Computed properties of LiScRhSb (F-43m)

The starting structure is a calculated one from the Open Quantum Materials Database.

How was it computed?
Structure relaxed by r2SCAN in our DFT code. Also run on that structure: RPA@r2SCAN (VASP). Relaxed separately: the hybrid HSE06 (our DFT code) and PBEsol (our DFT code).

Computing times, on virtual CPUs of a shared AMD EPYC server
Method | k-points | One run
r2SCAN (our DFT code) | 9×9×9 | 28 s on 1 CPU
r2SCAN (GPAW) | 9×9×9 | not given
PBEsol (our DFT code) | 9×9×9 | 24 s on 1 CPU
r2SCAN+rVV10 (VASP) | 9×9×9 | not given
r2SCAN+SOC (VASP) | 9×9×9 | not given
HSE06 (our DFT code) | 9×9×9 | 2 min on 4 CPUs
HISS (our DFT code) | 9×9×9 | 2.3 min on 4 CPUs
HSE06 (VASP) | 8×8×8 | not given
RPA@r2SCAN (VASP) | n/a | not given
PBEsol+DMFT (w2dynamics) | 16×16×16 | not given
One run is the wall time to compute the 4-atom cell from scratch, at fixed geometry with those k-points, plus any analysis of its bands, orbitals and charges, which differs between methods. HSE06 (VASP) takes its exact exchange from every second k-point along each axis. The RPA's time for a cell covers about twenty starts of its program, on the primitive cell and several k-meshes, which count as one run. DMFT's k-points and times are for primitive cells, which can have fewer atoms, and one run covers its bands and all the iterations of its loop.

Spin-orbit coupling is left out of the properties listed below, though the crystal holds Sb. The RPA's numerical error is about 5 meV per atom in a crystal with a clear gap and 15 in one without, or at times three times that, so it doesn't resolve smaller differences.

Where are the atoms?
Cubic, F-43m (No. 216), with a = 6.407 Å
Li 4a (0, 0, 0)
Sc 4c (1/4, 1/4, 1/4)
Rh 4b (0, 0, 1/2)
Sb 4d (1/4, 1/4, 3/4)

What does the calculation predict?
Property | r2SCAN | HSE06 | PBEsol | RPA@r2SCAN
Band gap (eV) | 1.00 | 1.18 | 0.95 | n/a
Formation energy (eV/atom) | −0.948 | −1.070 | −0.892 | −0.907
Volume per atom (Å³) | 16.44 | 16.25 | 16.08 | n/a
Bulk modulus (GPa) | 117 | n/a | 119 | n/a
Harmonic-mean electron mass (m_e) | 0.480 | 0.412 | 0.507 | n/a
Harmonic-mean hole mass (m_e) | 0.33 | 0.29 | 0.38 | n/a
Shear modulus (GPa) | 60 | n/a | 62 | n/a
Debye temperature from elasticity (K) | 384 | n/a | 387 | n/a
Highest TO phonon at Γ (cm⁻¹) | n/a | 380 | 379 | n/a

In r2SCAN the gap is indirect; the valence edge is mainly Sc d. The machine-learned potential SevenNet-0 disagrees on the shear modulus, giving 19 GPa. Local-orbital BLYP in the program SIESTA disagrees on the shear modulus, giving 41 GPa. Dynamical mean-field theory (PBEsol+DMFT in w2dynamics; U = 4.5 eV and J = 0.67 eV on Rh d; a static U of 2 eV on Sb p) describes the paramagnet at 600 K. Such results depend on U and J, and a gap is typically 0.6 eV off. The paramagnet is an insulator, whose states are 25% Rh d just below the gap and 24% just above. It has a gap of about 0.8 eV and no large unscreened d moment.

What is known of its stability?
At 0 K, PBEsol finds no imaginary vibration at the zone centre.